Relaxed structures: Ga2Al2As3Bi

The amount of Cd in Ga2Al2As3Bi was varied, by putting it in place of one Al atom (next to 3 As and 1 Bi) in cells of 32 and 16 atoms. In each cell the atoms and the lattice relaxed.

Cd substituting for Al (next to 3 As and 1 Bi) in Ga2Al2As3Bi (Pm), 12.5% Cd, relaxed in PBE (GPAW):
32
Lattice="-4.851 0 -6.8598 2.5006 8.2951 -6.9131 2.5006 -8.2951 -6.9131" pbc="T T T"
As 0.194 -0.112 -18.204
Al -0.937 -2.054 -17.189
Al 2.408 -0.051 -17.168
Cd -0.819 2.074 -17.154
As -1.106 -2.033 -14.688
As 2.552 0.006 -14.689
As -1.149 2.074 -14.539
Ga 1.303 -2.058 -13.916
Ga 1.294 2.074 -13.885
Ga -2.319 -4.106 -13.837
Ga -2.349 0.009 -13.756
Ga -2.349 4.138 -13.756
As -2.307 -4.036 -11.291
Bi 1.31 -6.221 -11.204
Bi 1.356 -2.013 -11.211
As -2.426 0.003 -11.169
Bi 1.33 2.074 -11.179
As -2.426 4.144 -11.169
Bi 1.356 6.161 -11.211
Al -0.092 -4.097 -10.255
Al -3.438 -2.093 -10.276
Al -0.149 0.023 -10.217
Al -3.486 2.074 -10.248
Al -0.149 4.125 -10.217
As 0.051 -4.153 -7.776
As -3.606 -2.115 -7.775
As 0.044 -0.005 -7.745
As -3.62 2.074 -7.745
As 0.044 4.152 -7.745
Ga -1.198 -2.09 -7.003
Ga -1.199 2.074 -6.996
Ga -4.82 -0.041 -6.924

Cd substituting for Al (next to 3 As and 1 Bi) in Ga2Al2As3Bi (Pm), 25% Cd, relaxed in PBE (GPAW):
16
Lattice="2.5095 4.1692 -6.9857 2.5095 -4.1692 -6.9857 -4.8045 0 -6.9094" pbc="T T T"
As 0.205 -0.104 -18.35
Al 2.421 -0.032 -17.3
As -1.086 -2.085 -14.811
As 2.565 0.002 -14.814
As -1.095 2.085 -14.735
Ga -2.276 0.027 -13.915
Ga -2.276 4.143 -13.915
As -2.305 0.104 -11.365
Bi 1.33 -2.085 -11.319
Bi 1.384 2.085 -11.318
Al -3.407 2.085 -10.359
Cd -3.241 -2.085 -10.32
Al -0.088 0.032 -10.315
As 0.056 -0.002 -7.828
Ga -1.184 2.085 -7.059
Ga -1.193 -2.085 -7.038
